Magnetic moments of LiMnZr2F11 (C2/m)

The starting structure is that of NaHf2VF11 (C2/m), with V replaced by Mn, Na replaced by Li, and Hf replaced by Zr.

Method
VASP relaxed the atoms and the lattice in PBE+U, with PBE PAW potentials (Li_sv, F, Mn_pv, Zr_sv), a 520 eV cutoff, Gaussian smearing of 0.05 eV, U = 3.9 eV on Mn d and 5×5×3 k-points along the computed cell's own vectors. r2SCAN was run once at that geometry, with no U, from the same starting spins. The spins are collinear and spin–orbit coupling is left out, so no moment has an orbital part. An atom's moment is the part within a sphere round it, so the atoms' moments needn't add up to the cell's. In a test, such moments on V to Ni lay typically 0.2 to 0.4 μB from measured ordered moments.

Computing times, on virtual CPUs of a shared Intel Xeon server
Method | k-points | Work | Runs | Total CPU time
PBE+U (VASP) | 5×5×3 | 1 cell of 15 atoms, relaxed | 2 | 20 min
r2SCAN (VASP) | 5×5×3 | 1 cell of 15 atoms, fixed geometry | 1 | 32 min
A total includes any relaxation, mostly from another method's geometry, and further runs for band edges, spin states, other properties or references, whose cells and meshes can differ.

The PBE+U formation energy is against the pure elements, each relaxed by the same method but with no U on Mn. It includes the fitted corrections of Wang et al. (2021) that the Materials Project uses: −0.462 eV for each F and −1.668 eV for each Mn. In a test on known compounds, such values lay typically 0.05 eV per atom from measured enthalpies, and over 0.18 in one case of ten. It doesn't show whether the crystal is stable against other compounds.

Structure
The crystal is monoclinic (C2/m). Its 15-atom cell in POSCAR format:
LiMnZr2F11
1.0
4.5155 -3.4026 -0.0807
4.5155 3.4026 -0.0807
-3.4513 0 7.1378
Li F Mn Zr
1 11 1 2
Direct
0 0 0
0.7855 0.2028 0.2957
0.7972 0.2145 0.7043
0.2145 0.7972 0.7043
0.2028 0.7855 0.2957
0.5 0.5 0.5
0.3273 0.6727 0
0.6727 0.3273 0
0.2623 0.2623 0.6429
0.7377 0.7377 0.3571
0.2393 0.2393 0.1009
0.7607 0.7607 0.8991
0 0 0.5
0.4869 0.4869 0.2249
0.5131 0.5131 0.7751

Spin moments in μB, in the same order of atoms:
PBE+U: 0.00 0.02 0.02 0.02 0.02 0.00 0.00 0.00 0.02 0.02 0.00 0.00 4.69 0.01 0.01
r2SCAN: 0.00 0.02 0.02 0.02 0.02 0.00 0.00 0.00 0.02 0.02 0.00 0.00 4.64 0.02 0.02

Results
Net spin moment of the 15-atom cell: PBE+U gives 5.00 μB, r2SCAN gives 5.00 μB
Formation energy: PBE+U gives −3.786 eV/atom
Volume: PBE+U gives 14.50 Å³ per atom

In PBE+U the state given has parallel spins, and a gap at the computed k-points. Its spins started with sizes of 5 μB on Mn. The crystal was relaxed from a start with parallel spins. No other order was tried, so the true one is left open. The relaxation kept the symmetry of the atoms and their starting spins. Any distortions of under 0.02 Å were then averaged out.